Relaxed structures: GaAlAs2

Biaxial strain was applied to GaAlAs2 in the (0001) plane. Positive strain is tensile. Indices refer to the conventional cell of the ordered crystal (R3m). On the cubic axes of the simpler crystal in which Al and Ga aren't told apart, (0001) is of the type {111}. The atoms and the rest of the lattice relaxed, so that the only stress is the imposed one.

GaAlAs2 (R3m), +1.2% biaxial strain in the (0001) plane, relaxed in PBE (VASP):
{"group": "R3m", "cell": {"a": 4.109, "c": 19.774}, "sites": [["Al", "3a", 0, 0, 0.4993], ["As", "3a", 0, 0, 0.1259], ["As", "3a", 0, 0, 0.6249], ["Ga", "3a", 0, 0, 0.9998]]}

GaAlAs2 (R3m), +2.4% biaxial strain in the (0001) plane, relaxed in PBE (VASP):
{"group": "R3m", "cell": {"a": 4.158, "c": 19.674}, "sites": [["Al", "3a", 0, 0, 0.499], ["As", "3a", 0, 0, 0.1263], ["As", "3a", 0, 0, 0.6252], ["Ga", "3a", 0, 0, 0.9994]]}

GaAlAs2 (R3m), +3.6% biaxial strain in the (0001) plane, relaxed in PBE (VASP):
{"group": "R3m", "cell": {"a": 4.206, "c": 19.577}, "sites": [["Al", "3a", 0, 0, 0.4986], ["As", "3a", 0, 0, 0.1267], ["As", "3a", 0, 0, 0.6255], ["Ga", "3a", 0, 0, 0.9991]]}

GaAlAs2 (R3m), +3.6% biaxial strain in the (0001) plane, other dimensions held, relaxed in PBE (VASP):
{"group": "R3m", "cell": {"a": 4.206, "c": 19.879}, "sites": [["Al", "3a", 0, 0, 0.499], ["As", "3a", 0, 0, 0.1263], ["As", "3a", 0, 0, 0.6252], ["Ga", "3a", 0, 0, 0.9995]]}
